Relaxed structures: Nb2TiSe6

Sheets with different numbers of layers were taken from layered Nb2TiSe6, stacked as in the bulk. Each sheet stands free in vacuum, and its atoms and in-plane lattice relaxed.

Nb2TiSe6 (C2/m), relaxed in r2SCAN+D3(BJ):
{"group": "C2/m", "cell": {"a": 13.741, "b": 3.494, "c": 8.663, "beta": 109.24}, "sites": [["Nb", "4i", 0.1692, 0.5, 0.3369], ["Se", "4i", 0.0241, 0, 0.3058], ["Se", "4i", 0.139, 0.5, 0.0243], ["Se", "4i", 0.1877, 0.5, 0.6443], ["Ti", "2a", 0, 0, 0]]}

Nb2TiSe6 (C2/m), relaxed in rVV10:
{"group": "C2/m", "cell": {"a": 13.883, "b": 3.537, "c": 8.765, "beta": 109.15}, "sites": [["Nb", "4i", 0.1703, 0.5, 0.3393], ["Se", "4i", 0.0236, 0, 0.3066], ["Se", "4i", 0.1397, 0.5, 0.0242], ["Se", "4i", 0.1862, 0.5, 0.6463], ["Ti", "2a", 0, 0, 0]]}

Nb2TiSe6 (C2/m), relaxed in r2SCAN+rVV10:
{"group": "C2/m", "cell": {"a": 13.806, "b": 3.5, "c": 8.695, "beta": 109.42}, "sites": [["Nb", "4i", 0.1692, 0.5, 0.337], ["Se", "4i", 0.0245, 0, 0.3054], ["Se", "4i", 0.1386, 0.5, 0.0247], ["Se", "4i", 0.1881, 0.5, 0.6439], ["Ti", "2a", 0, 0, 0]]}

A sheet of Nb2TiSe6 (C2/m), 1 layer, relaxed in r2SCAN+D3(BJ):
9
Lattice="9.2901 -0.0008 0 -0.6589 3.4372 0 0 0 16.4124" pbc="T T F"
Se 3.988 0.764 6.552
Se 0.637 1.904 6.635
Se 6.662 3.059 6.613
Ti 0 0 8.206
Nb 5.954 1.141 8.217
Nb 2.678 2.295 8.195
Se 1.969 0.378 9.799
Se 7.994 1.532 9.777
Se 4.644 2.672 9.86

A sheet of Nb2TiSe6 (C2/m), 1 layer, relaxed in rVV10:
9
Lattice="9.3827 0.0001 0 -0.6652 3.4696 0 0 0 16.4124" pbc="T T F"
Se 4.021 0.771 6.507
Se 0.645 1.922 6.609
Se 6.726 3.088 6.585
Ti 0 0 8.206
Nb 5.996 1.149 8.214
Nb 2.722 2.32 8.198
Se 1.991 0.382 9.827
Se 8.072 1.547 9.803
Se 4.696 2.699 9.905

A sheet of Nb2TiSe6 (C2/m), 1 layer, relaxed in r2SCAN+rVV10:
9
Lattice="9.2906 -0.0007 0 -0.6589 3.4371 0 0 0 16.4124" pbc="T T F"
Se 3.988 0.765 6.552
Se 0.638 1.904 6.635
Se 6.662 3.059 6.613
Ti 0 0 8.206
Nb 5.953 1.141 8.217
Nb 2.679 2.295 8.195
Se 1.97 0.378 9.799
Se 7.994 1.533 9.777
Se 4.644 2.672 9.861

A sheet of Nb2TiSe6 (C2/m), 2 layers, relaxed in r2SCAN+D3(BJ):
18
Lattice="9.2829 -0.0003 0 -0.6583 3.4337 0 0 0 22.6435" pbc="T T F"
Se 3.99 0.765 6.576
Se 6.66 3.057 6.636
Se 0.643 1.903 6.663
Nb 5.947 1.14 8.247
Nb 2.685 2.295 8.228
Ti 8.622 3.433 8.231
Se 1.971 0.378 9.822
Se 7.987 1.531 9.8
Se 4.643 2.67 9.885
Se 4.014 0.769 12.821
Se 0.684 1.911 12.758
Se 6.623 3.05 12.844
Nb 0.038 0.007 14.397
Ti 5.987 1.148 14.412
Nb 2.642 2.286 14.415
Se 7.95 1.524 16.007
Se 4.683 2.678 15.981
Se 1.995 0.382 16.068

A sheet of Nb2TiSe6 (C2/m), 2 layers, relaxed in rVV10:
18
Lattice="9.3845 -0.0004 0 -0.6655 3.4713 0 0 0 22.6435" pbc="T T F"
Se 4.029 0.772 6.499
Se 0.652 1.924 6.605
Se 6.73 3.09 6.575
Nb 5.996 1.149 8.214
Nb 2.732 2.323 8.199
Ti 8.715 3.47 8.197
Se 1.994 0.382 9.819
Se 8.072 1.548 9.794
Se 4.698 2.7 9.899
Se 0.687 1.931 12.745
Se 4.056 0.778 12.825
Se 6.697 3.083 12.849
Nb 0.054 0.01 14.43
Ti 6.055 1.161 14.447
Nb 2.653 2.308 14.444
Se 4.733 2.707 16.039
Se 2.021 0.387 16.144
Se 8.04 1.541 16.069

A sheet of Nb2TiSe6 (C2/m), 2 layers, relaxed in r2SCAN+rVV10:
18
Lattice="9.2917 -0.0003 0 -0.6589 3.4369 0 0 0 22.6435" pbc="T T F"
Se 3.995 0.766 6.562
Se 0.645 1.905 6.649
Se 6.667 3.06 6.622
Ti 9.29 -0.001 8.216
Nb 5.952 1.141 8.232
Nb 2.69 2.297 8.215
Se 1.974 0.378 9.809
Se 7.995 1.533 9.786
Se 4.648 2.673 9.873
Se 4.017 0.77 12.834
Se 0.684 1.913 12.77
Se 6.628 3.052 12.857
Nb 0.038 0.007 14.411
Ti 5.992 1.149 14.428
Nb 2.642 2.288 14.429
Se 7.957 1.525 16.021
Se 4.686 2.68 15.995
Se 1.996 0.383 16.082
